Relaxed structures: CuTi2O5

One point defect at a time was put into CuTi2O5: O vacancy (3-fold site); O vacancy (2-fold site); Cu vacancy. The perfect cell has 32 atoms. Its lattice was held, and the atoms relaxed.

A neutral O vacancy (3-fold site) in CuTi2O5 (C2/c), 32-atom cell, spin-polarized, relaxed in r2SCAN:
31
Lattice="5.1728 -2.4977 0.05 -2.8739 -2.4977 -6.5543 2.2989 4.9953 -6.5044" pbc="T T T"
O 4.039 -1.074 -11.317
O 1.769 0.949 -10.966
O 4.447 1.717 -10.137
Cu 3.429 -0.011 -9.739
O 2.689 -1.909 -9.379
O 2.375 3.147 -9.41
O 0.041 1.463 -8.785
Ti 4.318 2.32 -8.343
Ti -0.923 -0.052 -8.13
O 2.859 0.974 -8.08
Ti 1.354 -2.669 -8.032
Ti 1.385 2.349 -8.018
O 0.614 -0.985 -7.777
O 5.674 1.501 -7.505
O 3.337 3.314 -6.956
O 3.44 -1.661 -6.735
Cu 2.266 -4.949 -6.502
Cu 2.231 0.007 -6.473
O 1.318 -3.186 -6.214
O 1.317 1.803 -6.081
O -1.118 -1.489 -5.493
Ti 3.209 2.773 -5.247
O 3.825 0.986 -5.137
Ti 3.217 -2.353 -4.932
O 1.736 -1.002 -4.855
Ti 0.271 -2.35 -4.752
Ti 5.357 0.151 -4.705
O 4.681 -1.548 -4.231
Cu 1.115 0.012 -3.218
O 2.843 -0.988 -2.246
O 0.639 1.018 -1.629

A neutral O vacancy (3-fold site) in CuTi2O5 (C2/c), 32-atom cell, spin-polarized, relaxed in PBEsol (doubtful):
31
Lattice="5.1739 -2.4796 0.0483 -2.8725 -2.4797 -6.5394 2.3014 4.9593 -6.4911" pbc="T T T"
O 4.029 -1.046 -11.287
O 1.762 0.944 -10.938
O 4.439 1.708 -10.134
Cu 3.426 -0.016 -9.712
O 2.709 -1.888 -9.35
O 2.384 3.121 -9.39
O 0.045 1.461 -8.76
Ti 4.316 2.293 -8.329
Ti -0.924 -0.043 -8.103
O 2.864 0.955 -8.061
Ti 1.355 -2.659 -8.017
Ti 1.396 2.338 -7.994
O 0.618 -0.978 -7.77
O 5.69 1.503 -7.49
O 3.341 3.282 -6.953
O 3.426 -1.635 -6.711
Cu 2.236 -0.006 -6.469
O 1.313 -3.154 -6.202
O 1.335 1.792 -6.057
O -1.117 -1.475 -5.496
Ti 3.197 2.758 -5.239
O 3.832 0.979 -5.122
Ti 3.228 -2.344 -4.917
Ti 0.277 -2.343 -4.752
O 1.734 -0.964 -4.844
Ti 5.363 0.154 -4.689
O 4.695 -1.547 -4.208
Cu 1.123 -0.023 -3.206
O 2.827 -0.974 -2.256
O 0.644 1.014 -1.641
Cu 5.144 -2.457 0.039

A neutral O vacancy (2-fold site) in CuTi2O5 (C2/c), 32-atom cell, spin-polarized, relaxed in r2SCAN:
31
Lattice="5.1728 -2.4977 0.05 -2.8739 -2.4977 -6.5543 2.2989 4.9953 -6.5044" pbc="T T T"
O 3.994 -0.97 -11.376
O 1.566 0.995 -10.96
Cu 3.602 -0.118 -9.642
O 2.353 -1.782 -9.405
O 0.045 1.505 -8.692
Ti -0.799 -0.172 -8.333
O 2.907 1.079 -8.241
Ti 4.37 2.417 -8.225
Ti 1.444 -2.601 -7.979
Ti 1.439 2.379 -7.964
O 0.525 -1.003 -7.459
O 5.759 1.56 -7.548
O 3.345 -1.787 -6.93
O 3.275 3.263 -6.904
Cu 2.191 0.018 -6.597
Cu 7.439 2.472 -6.471
O 1.443 -3.237 -6.069
O 1.291 1.843 -6.134
O 3.952 0.92 -5.463
Ti 3.065 -2.03 -5.119
Ti 3.047 2.555 -5.092
O 1.622 -0.947 -4.843
Ti 5.374 0.169 -4.687
Ti 0.599 -2.801 -4.4
O 4.611 -1.551 -4.373
O 2.298 -3.214 -3.673
O 2.115 1.737 -3.608
Cu 1.057 0.03 -3.247
O 0.123 -1.706 -2.951
O 2.921 -0.95 -2.153
O 0.587 0.972 -1.6

A neutral O vacancy (2-fold site) in CuTi2O5 (C2/c), 32-atom cell, spin-polarized, relaxed in PBEsol:
31
Lattice="5.1739 -2.4796 0.0483 -2.8725 -2.4797 -6.5394 2.3014 4.9593 -6.4911" pbc="T T T"
O 3.99 -0.961 -11.355
O 1.557 1.01 -10.954
Cu 3.612 -0.107 -9.635
O 2.378 -1.765 -9.378
O 0.042 1.501 -8.678
Ti -0.81 -0.169 -8.319
O 2.904 1.041 -8.212
Ti 4.362 2.407 -8.214
Ti 1.45 -2.576 -7.96
Ti 1.443 2.365 -7.951
O 5.754 1.547 -7.532
O 0.523 -0.989 -7.442
O 3.343 -1.749 -6.915
O 3.267 3.237 -6.899
Cu 2.207 0.013 -6.588
Cu 7.425 2.453 -6.46
O 1.461 -3.208 -6.055
O 1.303 1.812 -6.119
O 3.962 0.905 -5.442
Ti 3.066 -2.022 -5.109
Ti 3.048 2.531 -5.086
O 1.623 -0.933 -4.842
Ti 5.387 0.148 -4.672
Ti 0.6 -2.77 -4.397
O 4.62 -1.562 -4.357
O 2.289 -3.205 -3.663
O 2.116 1.735 -3.606
Cu 1.064 0.039 -3.234
O 0.14 -1.702 -2.928
O 2.927 -0.943 -2.156
O 0.586 0.966 -1.58

A neutral Cu vacancy in CuTi2O5 (C2/c), 32-atom cell, spin-polarized, relaxed in r2SCAN:
{"group": "P-1", "cell": {"a": 5.744, "b": 7.58, "c": 8.517, "alpha": 68.61, "beta": 88.93, "gamma": 78.13}, "sites": [["Cu", "1d", 0.5, 0, 0], ["Cu", "2i", 0.2506, 0.2497, 0.2502], ["O", "2i", 0.0262, 0.3078, 0.7639], ["O", "2i", 0.0671, 0.605, 0.8489], ["O", "2i", 0.114, 0.9633, 0.3598], ["O", "2i", 0.216, 0.9227, 0.9302], ["O", "2i", 0.2367, 0.2622, 0.4706], ["O", "2i", 0.2674, 0.2224, 0.0398], ["O", "2i", 0.3238, 0.5915, 0.5759], ["O", "2i", 0.3914, 0.5416, 0.1294], ["O", "2i", 0.4348, 0.9062, 0.6512], ["O", "2i", 0.4696, 0.1894, 0.7557], ["Ti", "2i", 0.1036, 0.7033, 0.0277], ["Ti", "2i", 0.1487, 0.1087, 0.6866], ["Ti", "2i", 0.3273, 0.4282, 0.7936], ["Ti", "2i", 0.4135, 0.8147, 0.468]]}

A neutral Cu vacancy in CuTi2O5 (C2/c), 32-atom cell, spin-polarized, relaxed in PBEsol:
{"group": "P-1", "cell": {"a": 5.738, "b": 7.561, "c": 8.487, "alpha": 68.48, "beta": 89.17, "gamma": 77.99}, "sites": [["Cu", "1d", 0.5, 0, 0], ["Cu", "2i", 0.2525, 0.248, 0.2503], ["O", "2i", 0.0271, 0.3058, 0.7636], ["O", "2i", 0.0593, 0.5998, 0.849], ["O", "2i", 0.114, 0.9639, 0.3625], ["O", "2i", 0.2067, 0.9186, 0.926], ["O", "2i", 0.2363, 0.2621, 0.4681], ["O", "2i", 0.2704, 0.22, 0.0399], ["O", "2i", 0.3226, 0.592, 0.5754], ["O", "2i", 0.3938, 0.5418, 0.1291], ["O", "2i", 0.4386, 0.9078, 0.6514], ["O", "2i", 0.4682, 0.1913, 0.7519], ["Ti", "2i", 0.1012, 0.6987, 0.0287], ["Ti", "2i", 0.1483, 0.1053, 0.6885], ["Ti", "2i", 0.3269, 0.4266, 0.7924], ["Ti", "2i", 0.4157, 0.8145, 0.4671]]}
